Relaxed structures: ZrSnS4

In ZrSnS4, one S atom in 16 (next to 1 Sn and 2 Zr) was replaced by As or Se. All runs used one cell of 24 atoms, in which the atoms and the lattice relaxed.

ZrSnS4 (P2/m), relaxed in rev-vdW-DF2 (VASP):
{"group": "P2/m", "cell": {"a": 5.84, "b": 3.659, "c": 6.433, "beta": 92.0}, "sites": [["S", "2m", 0.2537, 0, 0.6655], ["S", "2n", 0.2519, 0.5, 0.1703], ["Sn", "1a", 0, 0, 0], ["Zr", "1f", 0, 0.5, 0.5]]}

ZrSnS4 (P2/m), relaxed in LDA (CP2K):
{"group": "P2/m", "cell": {"a": 5.586, "b": 3.6, "c": 6.35, "beta": 92.27}, "sites": [["S", "2m", 0.2622, 0, 0.6673], ["S", "2n", 0.2594, 0.5, 0.1736], ["Sn", "1a", 0, 0, 0], ["Zr", "1f", 0, 0.5, 0.5]]}

As substituting for S (next to 1 Sn and 2 Zr) in ZrSnS4 (P2/m), 1 in 16, relaxed in rev-vdW-DF2 (VASP) (doubtful: the result may have an error that comes from the set-up or the analysis):
24
Lattice="-5.4618 0 6.2845 5.9765 0 6.7561 -5.7192 7.3585 -0.2358" pbc="T T T"
S -1.414 1.862 1.187
S -4.113 3.745 1.954
S 1.594 0 2.25
Zr -5.588 5.612 3.001
Zr 0.131 1.746 3.236
S -1.241 3.638 4.372
S -1.222 0 4.465
S -4.135 1.707 5.202
S -3.927 5.543 5.151
S 1.792 1.816 5.386
Sn -5.406 3.657 6.282
Sn 5.389 0 6.359
Sn 0.313 3.701 6.518
Sn 0.437 0 6.618
S -6.752 5.53 7.467
S -1.033 1.828 7.703
S -1.156 5.497 7.707
S -3.856 3.614 8.474
S 1.821 0 8.859
Zr -5.212 5.344 9.565
Zr 0.507 2.015 9.8
As -1.644 0 10.431
S -0.984 3.72 10.892
S -3.878 5.652 11.722

As substituting for S (next to 1 Sn and 2 Zr) in ZrSnS4 (P2/m), 1 in 16, relaxed in LDA (CP2K) (doubtful: the result may have an error that comes from the set-up or the analysis):
24
Lattice="-5.283 0 6.1814 5.7992 0 6.6611 -5.5411 7.2198 -0.2398" pbc="T T T"
S -1.398 1.828 1.153
S -3.962 3.665 1.915
S 1.572 0 2.218
Zr -5.42 5.499 2.945
Zr 0.121 1.721 3.185
S -1.231 3.574 4.314
S -1.227 0 4.384
S -3.952 1.692 5.109
S -3.776 5.444 5.054
S 1.765 1.775 5.294
Sn -5.228 3.588 6.187
Sn 5.289 0 6.294
Sn 0.313 3.632 6.427
Sn 0.42 0 6.509
S -6.567 5.427 7.335
S -1.026 1.793 7.575
S -1.14 5.391 7.574
S -3.704 3.555 8.336
S 1.814 0 8.713
Zr -5.055 5.266 9.412
Zr 0.486 1.954 9.652
As -1.562 0 10.34
S -0.972 3.646 10.735
S -3.694 5.528 11.531

Se substituting for S (next to 1 Sn and 2 Zr) in ZrSnS4 (P2/m), 1 in 16, relaxed in rev-vdW-DF2 (VASP):
24
Lattice="-5.7593 0 6.3488 5.9668 0 6.5445 -5.863 7.3377 -0.0978" pbc="T T T"
S -1.479 1.863 1.104
S 1.489 0 2.141
S -4.336 3.702 2.061
Zr -5.794 5.525 3.127
Zr 0.069 1.812 3.225
S -1.392 3.668 4.244
S -1.393 0 4.283
S -4.322 1.819 5.312
S -4.302 5.485 5.287
S 1.561 1.853 5.385
Sn -5.807 3.672 6.325
Sn 0.056 3.666 6.422
Sn 0.139 0 6.468
Sn 5.844 0 6.503
S -7.177 5.517 7.45
S -1.314 1.82 7.548
S -1.375 5.475 7.551
S -4.232 3.636 8.507
S 1.669 0 8.651
Zr -5.597 5.453 9.575
Zr 0.266 1.885 9.673
Se -1.478 0 10.647
S -1.288 3.669 10.691
S -4.219 5.518 11.758

Se substituting for S (next to 1 Sn and 2 Zr) in ZrSnS4 (P2/m), 1 in 16, relaxed in r2SCAN+rVV10 (VASP):
24
Lattice="-5.8604 0 6.3552 6.0126 0 6.4975 -5.9365 7.3268 -0.0712" pbc="T T T"
S -1.456 1.853 1.074
S 1.468 0 2.127
S -4.435 3.689 2.069
Zr -5.889 5.507 3.145
Zr 0.047 1.82 3.216
S -1.402 0 4.28
S -1.398 3.664 4.255
S -4.429 1.823 5.328
S -4.419 5.485 5.312
S 1.517 1.841 5.383
Sn -5.888 3.665 6.341
Sn 0.093 0 6.438
Sn 0.048 3.662 6.412
Sn 5.939 0 6.481
S -7.275 5.502 7.423
S -1.338 1.825 7.494
S -1.38 5.473 7.5
S -4.359 3.638 8.495
S 1.601 0 8.597
Zr 0.198 1.866 9.638
Zr -5.739 5.46 9.567
Se -1.494 0 10.654
S -1.322 3.663 10.682
S -4.353 5.503 11.754

Se substituting for S (next to 1 Sn and 2 Zr) in ZrSnS4 (P2/m), 1 in 16, relaxed in LDA (CP2K):
24
Lattice="-5.4997 0 6.2585 5.7225 0 6.4737 -5.6111 7.2178 -0.1076" pbc="T T T"
S -1.448 1.825 1.099
S -4.099 3.641 2.025
S 1.488 0 2.127
Zr -5.549 5.432 3.074
Zr 0.062 1.786 3.182
S -1.377 0 4.236
S -1.371 3.607 4.203
S -4.083 1.791 5.211
S -4.068 5.396 5.192
S 1.543 1.822 5.3
Sn -5.534 3.608 6.24
Sn 0.078 3.61 6.348
Sn 0.146 0 6.384
Sn 5.633 0 6.443
S -6.9 5.423 7.351
S -1.289 1.795 7.459
S -1.336 5.393 7.465
S -3.988 3.577 8.391
S 1.649 0 8.534
Zr -5.36 5.362 9.435
Zr 0.251 1.856 9.543
Se -1.434 0 10.54
S -1.259 3.611 10.569
S -3.972 5.427 11.577
